Relaxed structures: YZrPt2

Films of YZrPt2 with (010) faces were cut to different thicknesses. Each has the bulk's composition, and bare surfaces. Indices refer to the conventional cell of the ordered crystal (Amm2). The in-plane lattice was held at the bulk's, and all atoms relaxed.

The (010) surface of YZrPt2 (Amm2), 3.5 Å film, relaxed in PBEsol (VASP):
8
Lattice="4.3772 0 0 0 10.3529 0 0 0 14.76" pbc="T T F"
Y 2.189 1.759 6.138
Zr 0 8.561 6.577
Pt 2.189 4.342 7.118
Pt 0 6.044 7.278
Pt 0 0.867 7.482
Pt 2.189 9.518 7.642
Zr 0 3.385 8.183
Y 2.189 6.935 8.622

The (010) surface of YZrPt2 (Amm2), 5.3 Å film, relaxed in PBEsol (VASP):
12
Lattice="4.3772 0 0 0 10.3529 0 0 0 16.52" pbc="T T F"
Y 2.189 1.544 6.539
Pt 0 6.108 6.509
Pt 2.189 4.267 6.586
Zr 0 8.78 6.767
Pt 0 0.961 8.26
Zr 0 3.777 8.26
Y 2.189 6.56 8.26
Pt 2.189 9.421 8.26
Zr 0 8.78 9.753
Pt 2.189 4.267 9.934
Y 2.189 1.544 9.981
Pt 0 6.108 10.011

The (010) surface of YZrPt2 (Amm2), 7.0 Å film, relaxed in PBEsol (VASP):
16
Lattice="4.3772 0 0 0 10.3529 0 0 0 18.2799" pbc="T T F"
Y 2.189 1.597 6.433
Pt 0 6.066 6.613
Pt 2.189 4.317 6.717
Zr 0 8.725 6.838
Pt 0 0.934 8.008
Zr 0 3.722 8.221
Pt 2.189 9.439 8.158
Y 2.189 6.611 8.353
Y 2.189 1.435 9.927
Pt 2.189 4.262 10.122
Zr 0 8.898 10.059
Pt 0 6.111 10.272
Zr 0 3.548 11.442
Pt 2.189 9.494 11.563
Pt 0 0.89 11.667
Y 2.189 6.774 11.847
